Crystal record: EuZnF4 (Cmcm)

The starting structure is that of BaMgF4 (Cmcm), with Ba replaced by Eu, and Mg replaced by Zn.

VASP relaxed the atoms and the lattice in PBE+U, with PBE PAW potentials (F, Zn, Eu), a 520 eV cutoff, Gaussian smearing of 0.05 eV, U = 6 eV on Eu f and 6×6×4 k-points along the computed cell's own vectors. The spins are collinear and spin–orbit coupling is left out, so no moment has an orbital part. An atom's moment is the part within a sphere round it, so the atoms' moments needn't add up to the cell's. In a test, a search of spin orders like the one below ended with antiparallel spins for three in four known antiferromagnets, and with parallel ones for seven in eight ferromagnets.

Computing times, on virtual CPUs of a shared Intel Xeon server
Method | k-points | Work | Runs | Total CPU time
PBE+U (VASP) | 6×6×4 | 1 cell of 12 atoms, relaxed | 7 | 13 h
A total includes any relaxation, mostly from another method's geometry, and further runs for band edges, spin states, other properties or references, whose cells and meshes can differ.

A machine-learned potential finds that the relaxed structure, once disturbed, distorts and gains about 48 meV per atom or more. The PBE+U formation energy is against the pure elements, each relaxed by the same method. It includes the fitted corrections of Wang et al. (2021) that the Materials Project uses: −0.462 eV for each F. In a test on known compounds, such values lay typically 0.05 eV per atom from measured enthalpies, and over 0.18 in one case of ten. It doesn't show whether the crystal is stable against other compounds.

Net spin moment of the 12-atom cell: PBE+U gives 14.00 μB
Formation energy: PBE+U gives −3.317 eV/atom
Volume: PBE+U gives 15.08 Å³ per atom

In PBE+U the state given has parallel spins, and a gap at the computed k-points. Its spins started with sizes of 7 μB on Eu. The crystal was first relaxed from a start with parallel spins, and two other patterns of signs were then tried at that geometry. The first state is the one given. The nearest other had antiparallel spins that cancel, and lay within 1 meV per atom of Eu of it, above or below. So small a difference leaves the true order open. The relaxation kept the symmetry of the atoms and their starting spins. Any distortions of under 0.02 Å were then averaged out.

The crystal is orthorhombic (Cmcm). Its 12-atom cell in POSCAR format:
EuZnF4
1.0
2.087 -7.6949 0
2.087 7.6949 0
0 0 5.6334
F Zn Eu
8 2 2
Direct
0.6888 0.3112 0.4975
0.3112 0.6888 0.5025
0.6888 0.3112 0.0025
0.3112 0.6888 0.9975
0.5 0.5 0.5
0.5 0.5 0
0.1078 0.8922 0.75
0.8922 0.1078 0.25
0.59 0.41 0.75
0.41 0.59 0.25
0.1717 0.8283 0.25
0.8283 0.1717 0.75

Spin moments in μB, in the same order of atoms:
PBE+U: −0.01 −0.01 −0.01 −0.01 0.00 0.00 0.00 0.00 0.00 0.00 6.74 6.74